La4GeP2Se (Imma)

This crystal was modelled from La4GeP2Se (P2/m) by rearranging the P and Se atoms into a pattern of space group Imma.

r2SCAN: meta-GGA DFT (VASP), gave the structure
PBEsol: plane-wave DFT (VASP), relaxed for itself
PET-OMat-S: machine-learned potential, relaxed for itself
SG4: plane-wave DFT (VASP), at the r2SCAN geometry

Computing times, on virtual CPUs of a shared Intel Xeon server
Method | k-points | One run
r2SCAN (VASP) | 5×5×5 | 32 min on 16 CPUs
PBEsol (VASP) | 5×5×5 | 3.6 min on 16 CPUs
SG4 (VASP) | 5×5×5 | 23 min on 2 CPUs
HSE06 (VASP) | 3×3×3 | 35 min on 16 CPUs
PET-OMat-S | n/a | under 1 s on 1 CPU
One run is the wall time to compute the 16-atom cell from scratch, at fixed geometry with those k-points, plus any analysis of its bands, orbitals and charges, which differs between methods.

The formation energy's elemental references include orthorhombic P. SG4 is a GGA for solids, built on the semiclassical atom's expansion to fourth order. The density of states is a broadened average over interpolated bands, and can be 20% or more from the value at the Fermi level itself.

Property | Method and value
Formation energy (eV/atom) | r2SCAN gives −1.765, PBEsol gives −1.517, PET-OMat-S gives −1.535
Volume per atom (Å³) | r2SCAN gives 28.74, PBEsol gives 27.47, PET-OMat-S gives 28.59
Bulk modulus (GPa) | PET-OMat-S gives 64
Density of states within 0.4 eV of E_F (states/eV per atom) | r2SCAN gives 0.28, PBEsol gives 0.35, SG4 gives 0.34

It has no band gap in r2SCAN, and the states at the Fermi level are mainly La d and Ge p. PBEsol in the program GPAW has no result, as it didn't converge within the allowed steps.

At 0 K, PET-OMat-S finds no imaginary vibration at the zone centre.

The crystal is orthorhombic (Imma). Its primitive cell in POSCAR format:
La4GeP2Se
1.0
0 -8.651 0
7.5064 -4.3255 0.0006
-2.4895 4.3255 7.0816
P Se Ge La
4 2 2 8
Direct
0 0 0.5
0 0.5 0.5
0.5 0.5 0.5
0 0.5 0
0.5 0 0.5
0.5 0.5 0
0 0 0
0.5 0 0
0.239 0.251 0.749
0.759 0.251 0.749
0.761 0.749 0.251
0.241 0.749 0.251
0.7535 0.2506 0.2577
0.2465 0.2577 0.2506
0.7535 0.7423 0.7494
0.2465 0.7494 0.7423